Trigonal In3Ga4P6As from first principles

In3Ga4P6As was derived from In3Al4P6As (R3m; itself made from AlP by substitution) by replacing Al by Ga.

How was it computed?
Structure relaxed by r2SCAN in our DFT code. Also run on that structure: the hybrid HSE06 (our DFT code). Relaxed separately: PBEsol (our DFT code).

Computing times, on virtual CPUs of a shared AMD EPYC server
Method | k-points | One run
r2SCAN (our DFT code) | 7×7×7 | 3.8 min on 1 CPU
r2SCAN (VASP) | 7×7×7 | not given
PBEsol (our DFT code) | 7×7×7 | 3.3 min on 1 CPU
SCAN (VASP) | 7×7×7 | not given
RS-DDH (our DFT code) | 4×4×4 | 1.8 min on 4 CPUs
HSE06 (our DFT code) | 4×4×4 | 94 s on 4 CPUs
One run is the wall time to compute the 14-atom cell from scratch, at fixed geometry with those k-points, plus any analysis of its bands, orbitals and charges, which differs between methods. One run of RS-DDH (our DFT code) leaves out the run for its permittivity.

The formation energy's elemental references include orthorhombic P.

Where are the atoms?
The crystal is trigonal (R3m). Its primitive cell in fractional coordinates:
a, b, c = 4.013, 4.013, 23.146 Å; α, β, γ = 90°, 94.97°, 120°
Ga 0.1398 0.5699 0.7098
Ga 0.2825 0.1412 0.4237
Ga 0.8595 0.4298 0.2893
Ga 0.4365 0.7183 0.1548
P 0.6422 0.3211 0.9633
P 0.208 0.604 0.812
P 0.7853 0.8927 0.678
P 0.3506 0.1753 0.5259
P 0.928 0.464 0.392
P 0.5049 0.7525 0.2574
As 0.0794 0.0397 0.1191
In 0.0032 0.0016 0.0048
In 0.5687 0.2844 0.8531
In 0.7114 0.8557 0.567

What does the calculation predict?
Property | r2SCAN | HSE06 | PBEsol
Band gap (eV) | 1.10 | 1.53 | 0.65
Formation energy (eV/atom) | −0.420 | n/a | −0.282
Volume per atom (Å³) | 22.94 | n/a | 22.70
Harmonic-mean electron mass (m_e) | 0.107 | n/a | 0.071
Harmonic-mean hole mass (m_e) | 0.21 | n/a | 0.16

In r2SCAN the gap is direct; the valence edge is mainly P p; the conduction edge is mainly Ga s and P s.

What is known of its stability?
At 0 K, the machine-learned potential PET-OMat-S finds no imaginary vibration in a supercell of 56 atoms.